Relaxed structures: KO3Br

One point defect at a time was put into KO3Br: O vacancy; K vacancy; Br interstitial. The perfect cell has 45 atoms. Its lattice was held, and the atoms relaxed.

A neutral O vacancy in KO3Br (R3m), 45-atom cell, relaxed in PBE:
44
Lattice="-10.4772 0 0 5.2386 0 -9.0735 -5.2386 -8.871 -3.0245" pbc="T T T"
O -6.217 -6.783 -10.766
O -1.108 -6.681 -10.41
O -6.655 -3.748 -9.282
K -8.802 -5.767 -9.237
Br -5.151 -4.503 -9.137
Br 1.754 -1.483 -9.085
Br -1.791 -7.411 -9.05
O -3.377 -6.848 -9.013
K -1.656 -2.959 -8.923
O 0.245 -0.767 -8.884
O -4.445 -3.782 -7.784
O 2.687 -0.845 -7.835
O -1.035 -6.677 -7.738
O -6.221 -6.679 -7.362
O 0.805 -3.775 -7.328
O -2.627 -0.86 -7.345
K -6.895 -2.943 -6.2
Br -7.026 -7.401 -6.073
O -8.587 -6.779 -6.125
O -5 -0.731 -6.148
Br -10.387 -4.5 -5.983
Br -3.499 -1.485 -6.047
K -0.057 -0.016 -5.99
K -3.563 -5.765 -5.893
O -1.419 -3.753 -5.853
O -6.334 -6.715 -4.693
O -9.505 -3.928 -4.669
O -2.762 -0.821 -4.686
O -11.404 -6.833 -4.359
O -4.702 -3.603 -4.437
O -7.873 -0.984 -4.344
O -13.735 -6.772 -3.068
K -5.247 -0.03 -3.091
K -5.255 -8.79 -3.024
Br -12.209 -7.483 -3.028
K -8.818 -6.206 -3.022
Br -5.414 -4.349 -3.022
K -1.854 -2.934 -3.024
Br -8.688 -1.622 -3.014
O 0.271 -0.891 -3.024
O -7.89 -0.972 -1.681
O -4.697 -3.609 -1.608
O -9.487 -3.938 -1.367
O -2.849 -0.783 -1.405

A neutral K vacancy in KO3Br (R3m), 45-atom cell, relaxed in PBE:
{"group": "R3", "cell": {"a": 10.477, "c": 26.613}, "sites": [["Br", "3a", 0, 0, 0.1701], ["Br", "3a", 0, 0, 0.4989], ["Br", "3a", 0, 0, 0.8372], ["Br", "9b", 0, 0.6646, 0.6101], ["Br", "9b", 0.0014, 0.3416, 0.7227], ["K", "3a", 0, 0, 0.0026], ["K", "3a", 0, 0, 0.337], ["K", "9b", 0.0084, 0.3395, 0.2242], ["K", "9b", 0.0135, 0.6689, 0.4431], ["O", "9b", 0.0015, 0.4937, 0.702], ["O", "9b", 0.0036, 0.7998, 0.5755], ["O", "9b", 0.0042, 0.1494, 0.4737], ["O", "9b", 0.0142, 0.4803, 0.0292], ["O", "9b", 0.0166, 0.8276, 0.923], ["O", "9b", 0.1486, 0.0024, 0.1451], ["O", "9b", 0.1495, 0.0038, 0.8122], ["O", "9b", 0.1514, 0.3504, 0.6966], ["O", "9b", 0.1569, 0.6735, 0.9235]]}

A neutral Br interstitial in KO3Br (R3m), 45-atom cell, spin-polarized, relaxed in PBE:
46
Lattice="-10.4772 0 0 5.2386 0 -9.0735 -5.2386 -8.871 -3.0245" pbc="T T T"
O -4.323 -8.691 -11.668
O -6.256 -6.693 -10.696
O -1.135 -6.819 -10.593
O -4.471 -3.763 -10.279
Br -1.763 -7.414 -9.158
K -8.725 -5.871 -9.052
O -6.882 -3.843 -9.136
K -5.122 -0.076 -9.064
O -3.27 -6.681 -9.011
Br -5.344 -4.514 -9.048
Br 1.898 -1.143 -8.975
K -2.011 -3.861 -8.637
O -0.857 -6.623 -7.959
O 3.085 -1.012 -7.799
O -4.663 -3.903 -7.626
O -6.229 -6.788 -7.468
O -2.697 -0.991 -7.409
O 0.74 -3.734 -7.241
K -10.259 -8.5 -6.326
Br -6.905 -7.438 -6.073
K -7.005 -3.048 -6.056
O -5.004 -0.795 -6.06
K -0.112 0 -6.059
K -3.463 -6.125 -5.974
Br -3.5 -1.549 -6.04
O -8.368 -6.603 -5.924
Br -10.455 -4.489 -5.916
O -1.568 -3.916 -5.912
O -5.938 -6.877 -4.822
O -2.709 -0.83 -4.737
O -9.74 -3.81 -4.564
O -8.082 -0.839 -4.604
O -11.499 -6.668 -4.297
O -4.35 -3.947 -4.317
O -6.838 -4.188 -3.431
O 0.02 -0.956 -3.391
Br -5.287 -4.727 -3.172
Br -8.822 -1.254 -3.156
Br -12.221 -7.399 -2.963
K -8.864 -6.004 -2.974
K -1.789 -2.995 -2.996
O -13.786 -6.78 -2.907
O -8.387 -0.016 -2.09
O -4.797 -4.012 -1.674
Br -6.081 -1.853 -1.506
O -2.573 -0.779 -1.355
